Relaxed structures: BiSbSeTe2

One point defect at a time was put into BiSbSeTe2: Sb vacancy (next to 4 Se and 2 Te); Te-on-Bi antisite (next to 1 Se and 5 Te). The perfect cell has 30 atoms. Its lattice was held, and the atoms relaxed.

BiSbSeTe2 (P1), relaxed in PBE+D3(BJ) (VASP):
30
Lattice="0.8199 4.2401 -7.2877 -10.068 -2.1201 -0.0261 -0.8199 8.4803 7.2877" pbc="T T T"
Bi -1.455 4.24 -5.102
Te -5.954 2.123 -4.518
Te 0.406 6.361 -3.674
Se -3.103 4.236 -2.727
Se -3.103 8.476 -2.727
Bi -7.891 2.12 -2.152
Bi -7.891 6.36 -2.152
Sb -1.742 2.116 -1.41
Sb -1.742 6.356 -1.41
Sb -1.742 10.596 -1.41
Te -6.21 0.003 -0.782
Te -6.21 4.243 -0.782
Te -6.21 8.483 -0.782
Se -0.07 -0.001 0.009
Se -0.07 4.24 0.009
Se -0.07 8.48 0.009
Te -3.869 2.119 0.695
Te -3.869 6.359 0.695
Te -3.869 10.599 0.695
Sb -8.336 0.004 1.336
Sb -8.336 4.244 1.336
Sb -8.336 8.484 1.336
Bi -2.275 4.24 2.186
Bi -2.275 8.48 2.186
Te -6.774 2.123 2.77
Te -6.774 6.363 2.77
Te -0.413 6.361 3.614
Te -0.413 10.601 3.614
Se -3.923 8.476 4.561
Bi -8.711 6.36 5.135

A neutral Sb vacancy (next to 4 Se and 2 Te) in BiSbSeTe2 (P1), 30-atom cell, relaxed in PBE+D3(BJ) (VASP):
29
Lattice="0.8199 4.2401 -7.2877 -10.068 -2.1201 -0.0261 -0.8199 8.4803 7.2877" pbc="T T T"
Bi -1.508 4.33 -5.136
Te -5.936 2.11 -4.484
Te -9.643 4.283 -3.678
Te 0.223 2.13 -3.44
Se -3.286 4.557 -2.949
Se -3.131 8.448 -2.767
Bi -7.899 2.08 -2.189
Bi -7.8 6.374 -2.104
Sb -1.865 6.329 -1.588
Sb -1.824 10.425 -1.472
Te -6.182 0.078 -0.675
Te -6.187 4.177 -0.719
Te -6.299 8.506 -0.614
Se -0.199 8.618 0.007
Se -9.929 2.345 0.134
Se -9.91 10.521 0.131
Te -3.397 2.153 0.264
Te -3.868 6.342 0.59
Te -3.894 10.615 0.722
Sb -8.287 -0.049 1.407
Sb -8.302 4.064 1.376
Sb -8.54 8.552 1.462
Bi -2.219 4.207 2.031
Bi -2.366 8.423 2.178
Te -6.656 2.122 2.825
Te -6.42 6.529 3.011
Te -10.461 4.272 3.651
Se -4.507 7.918 4.188
Bi -8.644 6.428 5.188

A neutral Te-on-Bi antisite (next to 1 Se and 5 Te) in BiSbSeTe2 (P1), 30-atom cell, relaxed in PBE+D3(BJ) (VASP):
30
Lattice="0.8199 4.2401 -7.2877 -10.068 -2.1201 -0.0261 -0.8199 8.4803 7.2877" pbc="T T T"
Bi -1.483 4.24 -5.088
Te -5.898 2.164 -4.584
Te -9.633 4.183 -3.661
Se -3.101 4.251 -2.715
Se -3.085 8.45 -2.707
Te -7.789 2.095 -2.179
Bi -7.902 6.35 -2.147
Sb -1.709 2.105 -1.394
Sb -1.78 6.372 -1.402
Sb -1.746 10.576 -1.398
Te -6.243 0.063 -0.797
Te -6.173 4.258 -0.77
Te -6.197 8.484 -0.803
Se -0.077 0.004 0.009
Se -0.053 4.208 0.033
Se -0.074 8.506 0.021
Te -3.86 2.109 0.687
Te -3.905 6.309 0.691
Te -3.955 10.623 0.707
Sb -8.411 0.026 1.33
Sb -8.336 4.235 1.328
Sb -8.311 8.491 1.324
Bi -2.227 4.213 2.143
Bi -2.284 8.513 2.21
Te -6.804 2.125 2.767
Te -6.789 6.355 2.767
Te -0.433 6.37 3.618
Te -10.461 8.498 3.587
Se -3.909 8.478 4.571
Bi -8.733 6.356 5.127
